Relaxed structures: La2Cu3PtGe4

One point defect at a time was put into La2Cu3PtGe4: Ge-on-Cu antisite (4-fold site); Ge vacancy (site 1 of 3); La vacancy. The perfect cell has 30 atoms. Its lattice was held, and the atoms relaxed.

La2Cu3PtGe4 (P-4m2), relaxed in r2SCAN:
{"group": "P-4m2", "cell": {"a": 4.278, "c": 10.085}, "sites": [["Cu", "1b", 0.5, 0.5, 0], ["Cu", "2g", 0, 0.5, 0.3751], ["Ge", "1c", 0.5, 0.5, 0.5], ["Ge", "1d", 0, 0, 0.5], ["Ge", "2g", 0, 0.5, 0.1322], ["La", "2g", 0, 0.5, 0.748], ["Pt", "1a", 0, 0, 0]]}

La2Cu3PtGe4 (P-4m2), relaxed in PBEsol:
{"group": "P-4m2", "cell": {"a": 4.24, "c": 9.997}, "sites": [["Cu", "1b", 0.5, 0.5, 0], ["Cu", "2g", 0, 0.5, 0.3747], ["Ge", "1c", 0.5, 0.5, 0.5], ["Ge", "1d", 0, 0, 0.5], ["Ge", "2g", 0, 0.5, 0.1332], ["La", "2g", 0, 0.5, 0.7478], ["Pt", "1a", 0, 0, 0]]}

La2Cu3PtGe4 (P-4m2), relaxed in r2SCAN+D3(BJ):
{"group": "P-4m2", "cell": {"a": 4.248, "c": 10.041}, "sites": [["Cu", "1b", 0.5, 0.5, 0], ["Cu", "2g", 0, 0.5, 0.3748], ["Ge", "1c", 0.5, 0.5, 0.5], ["Ge", "1d", 0, 0, 0.5], ["Ge", "2g", 0, 0.5, 0.1328], ["La", "2g", 0, 0.5, 0.7475], ["Pt", "1a", 0, 0, 0]]}

A neutral Ge-on-Cu antisite (4-fold site) in La2Cu3PtGe4 (P-4m2), 30-atom cell, relaxed in r2SCAN:
{"group": "C222", "cell": {"a": 6.05, "b": 18.15, "c": 10.085}, "sites": [["Cu", "4g", 0, 0.1696, 0], ["Cu", "4k", 0.25, 0.25, 0.3768], ["Cu", "8l", 0.2488, 0.4173, 0.6249], ["Ge", "2b", 0, 0.5, 0], ["Ge", "2c", 0, 0.5, 0.5], ["Ge", "2d", 0, 0, 0.5], ["Ge", "4h", 0, 0.1658, 0.5], ["Ge", "4h", 0, 0.3336, 0.5], ["Ge", "4k", 0.25, 0.25, 0.135], ["Ge", "8l", 0.2388, 0.0878, 0.8655], ["La", "4k", 0.25, 0.25, 0.7451], ["La", "8l", 0.2482, 0.4169, 0.253], ["Pt", "2a", 0, 0, 0], ["Pt", "4g", 0, 0.3314, 0]]}

A neutral Ge-on-Cu antisite (4-fold site) in La2Cu3PtGe4 (P-4m2), 30-atom cell, relaxed in PBEsol:
{"group": "C222", "cell": {"a": 5.996, "b": 17.989, "c": 9.997}, "sites": [["Cu", "4g", 0, 0.1702, 0], ["Cu", "4k", 0.25, 0.25, 0.3765], ["Cu", "8l", 0.249, 0.4173, 0.625], ["Ge", "2b", 0, 0.5, 0], ["Ge", "2c", 0, 0.5, 0.5], ["Ge", "2d", 0, 0, 0.5], ["Ge", "4h", 0, 0.1659, 0.5], ["Ge", "4h", 0, 0.3336, 0.5], ["Ge", "4k", 0.25, 0.25, 0.1363], ["Ge", "8l", 0.2366, 0.0884, 0.8642], ["La", "4k", 0.25, 0.25, 0.7446], ["La", "8l", 0.2473, 0.4171, 0.2529], ["Pt", "2a", 0, 0, 0], ["Pt", "4g", 0, 0.3318, 0]]}

A neutral Ge vacancy (site 1 of 3) in La2Cu3PtGe4 (P-4m2), 30-atom cell, relaxed in r2SCAN:
{"group": "C222", "cell": {"a": 6.05, "b": 18.15, "c": 10.085}, "sites": [["Cu", "2b", 0, 0.5, 0], ["Cu", "4g", 0, 0.1645, 0], ["Cu", "4k", 0.25, 0.25, 0.3758], ["Cu", "8l", 0.2393, 0.0857, 0.6238], ["Ge", "2d", 0, 0, 0.5], ["Ge", "4h", 0, 0.17, 0.5], ["Ge", "4h", 0, 0.337, 0.5], ["Ge", "4k", 0.25, 0.25, 0.1306], ["Ge", "8l", 0.2483, 0.4179, 0.8654], ["La", "4k", 0.25, 0.25, 0.7498], ["La", "8l", 0.2492, 0.0833, 0.2557], ["Pt", "2a", 0, 0, 0], ["Pt", "4g", 0, 0.3351, 0]]}

A neutral Ge vacancy (site 1 of 3) in La2Cu3PtGe4 (P-4m2), 30-atom cell, relaxed in PBEsol:
{"group": "C222", "cell": {"a": 5.996, "b": 17.989, "c": 9.997}, "sites": [["Cu", "2b", 0, 0.5, 0], ["Cu", "4g", 0, 0.1645, 0], ["Cu", "4k", 0.25, 0.25, 0.3755], ["Cu", "8l", 0.243, 0.0845, 0.6229], ["Ge", "2d", 0, 0, 0.5], ["Ge", "4h", 0, 0.1693, 0.5], ["Ge", "4h", 0, 0.3366, 0.5], ["Ge", "4k", 0.25, 0.25, 0.1318], ["Ge", "8l", 0.2479, 0.4179, 0.8641], ["La", "4k", 0.25, 0.25, 0.7493], ["La", "8l", 0.2486, 0.0834, 0.2557], ["Pt", "2a", 0, 0, 0], ["Pt", "4g", 0, 0.335, 0]]}

A neutral La vacancy in La2Cu3PtGe4 (P-4m2), 30-atom cell, relaxed in r2SCAN:
29
Lattice="4.2779 4.2779 0 -8.5558 4.2779 0 0 0 10.0846" pbc="T T T"
Pt -0.02 0.018 0.019
Cu -2.082 2.133 0.011
Cu 2.082 2.145 0.011
Pt -4.278 4.278 0.01
Pt 0.02 4.26 0.019
Cu -2.139 6.417 0.001
Ge -6.434 4.28 1.331
Ge -2.122 4.275 1.331
Ge 2.139 4.278 1.326
La -4.297 6.44 2.545
La 0.019 6.393 2.545
Cu -6.406 4.263 3.78
Cu -2.15 4.293 3.78
Cu 2.139 4.278 3.763
Ge 0.007 0.047 4.995
Ge -2.09 2.145 4.981
Ge 2.09 2.133 4.981
Ge -0.007 4.231 4.995
Ge -4.278 4.278 5.07
Ge -2.139 6.417 5.068
Cu 0 2.139 6.33
Cu -4.306 6.449 6.314
Cu 0.028 6.385 6.314
La 2.139 4.278 7.523
La -6.413 4.279 7.553
La -2.143 4.277 7.553
Ge 0 2.139 8.745
Ge -4.294 6.429 8.79
Ge 0.016 6.404 8.79

A neutral La vacancy in La2Cu3PtGe4 (P-4m2), 30-atom cell, relaxed in PBEsol:
29
Lattice="4.2401 4.2401 0 -8.4803 4.2401 0 0 0 9.9971" pbc="T T T"
Pt -4.24 4.24 0.016
Pt 0.021 4.235 0.016
Pt 4.22 4.245 0.016
Cu -2.12 6.36 0.001
Ge -2.098 4.23 1.333
Ge 2.12 4.24 1.336
Ge -6.383 4.25 1.333
La 0.01 6.345 2.529
La -4.25 6.375 2.529
Cu -6.347 4.226 3.745
Cu 2.12 4.24 3.731
Cu -2.133 4.255 3.745
Ge -2.081 2.124 4.943
Ge 2.081 2.116 4.943
Ge 0.005 0.038 4.955
Ge -4.24 4.24 5.028
Ge -0.005 4.202 4.955
Ge -2.12 6.36 5.025
Cu 0 2.12 6.279
Cu 0.024 6.333 6.26
Cu -4.264 6.387 6.26
La -6.359 4.242 7.485
La -2.122 4.238 7.485
La 2.12 4.24 7.455
Ge -4.231 2.116 8.689
Ge 0 2.12 8.668
Ge -4.249 6.365 8.689
Cu -2.088 2.112 9.996
Cu 2.088 2.128 9.996

A neutral La vacancy in La2Cu3PtGe4 (P-4m2), 30-atom cell, relaxed in r2SCAN+D3(BJ):
29
Lattice="4.2481 4.2481 0 -8.4963 4.2481 0 0 0 10.0409" pbc="T T T"
Pt -0.022 0.023 0.025
Cu -2.068 2.117 0.014
Cu 2.068 2.131 0.014
Pt -4.248 4.248 0.01
Pt 0.022 4.225 0.025
Cu -2.124 6.372 0
Ge -2.106 4.243 1.335
Ge 2.124 4.248 1.334
Ge -6.39 4.253 1.335
La 0.019 6.35 2.538
La -4.267 6.395 2.538
Cu 2.124 4.248 3.744
Cu -6.362 4.235 3.76
Cu -2.135 4.262 3.76
Ge 0.007 0.051 4.969
Ge -2.071 2.129 4.956
Ge 2.071 2.119 4.956
Ge -4.248 4.248 5.048
Ge -0.007 4.197 4.969
Ge -2.124 6.372 5.046
Cu 0 2.124 6.306
Cu 0.031 6.338 6.288
Cu -4.279 6.407 6.288
La -6.368 4.248 7.515
La -2.129 4.248 7.515
La 2.124 4.248 7.484
Ge 0 2.124 8.698
Ge -4.264 6.388 8.745
Ge 0.016 6.357 8.745
